Relaxed structures: CuZr

Biaxial strain was applied to CuZr in the (100) plane. Positive strain is tensile. The atoms and the rest of the lattice relaxed, so that the only stress is the imposed one.

CuZr (Cm), -2% biaxial strain in the (100) plane, relaxed in PBE (VASP):
{"group": "Cm", "cell": {"a": 6.674, "b": 8.117, "c": 5.303, "beta": 103.38}, "sites": [["Cu", "2a", 0.2167, 0.5, 0.4523], ["Cu", "2a", 0.3055, 0, 0.4368], ["Cu", "4b", 0.1958, 0.2491, 0.1496], ["Zr", "2a", 0.4064, 0.5, 0.0064], ["Zr", "2a", 0.4101, 0, 0.9747], ["Zr", "4b", 0.0466, 0.2199, 0.593]]}

CuZr (Cm), -1% biaxial strain in the (100) plane, relaxed in PBE (VASP):
{"group": "Cm", "cell": {"a": 6.589, "b": 8.2, "c": 5.356, "beta": 104.0}, "sites": [["Cu", "2a", 0.2183, 0.5, 0.4496], ["Cu", "2a", 0.3039, 0, 0.4358], ["Cu", "4b", 0.1957, 0.2495, 0.1512], ["Zr", "2a", 0.4062, 0.5, 0.004], ["Zr", "2a", 0.4088, 0, 0.9759], ["Zr", "4b", 0.0475, 0.2216, 0.5939]]}

CuZr (Cm), +1% biaxial strain in the (100) plane, relaxed in PBE (VASP):
{"group": "Cm", "cell": {"a": 6.45, "b": 8.365, "c": 5.464, "beta": 106.22}, "sites": [["Cu", "2a", 0.2229, 0.5, 0.4443], ["Cu", "2a", 0.3016, 0, 0.4357], ["Cu", "4b", 0.1943, 0.25, 0.1535], ["Zr", "2a", 0.4033, 0.5, 0.9989], ["Zr", "2a", 0.4043, 0, 0.9782], ["Zr", "4b", 0.0514, 0.2246, 0.5957]]}

CuZr (Cm), +2% biaxial strain in the (100) plane, relaxed in PBE (VASP):
{"group": "Cm", "cell": {"a": 6.407, "b": 8.448, "c": 5.518, "beta": 107.7}, "sites": [["Cu", "2a", 0.2263, 0.5, 0.4426], ["Cu", "2a", 0.3014, 0, 0.4374], ["Cu", "4b", 0.1927, 0.2501, 0.1532], ["Zr", "2a", 0.4013, 0.5, 0.9972], ["Zr", "2a", 0.4018, 0, 0.9804], ["Zr", "4b", 0.0536, 0.2261, 0.5957]]}

CuZr (Cm), +2% biaxial strain in the (100) plane, other dimensions held, relaxed in PBE (VASP):
{"group": "Cm", "cell": {"a": 6.521, "b": 8.448, "c": 5.518, "beta": 105.23}, "sites": [["Cu", "2a", 0.2234, 0.5, 0.4441], ["Cu", "2a", 0.3003, 0, 0.4354], ["Cu", "4b", 0.1947, 0.25, 0.1536], ["Zr", "2a", 0.405, 0, 0.9791], ["Zr", "2a", 0.4052, 0.5, 0.0004], ["Zr", "4b", 0.05, 0.2252, 0.5947]]}
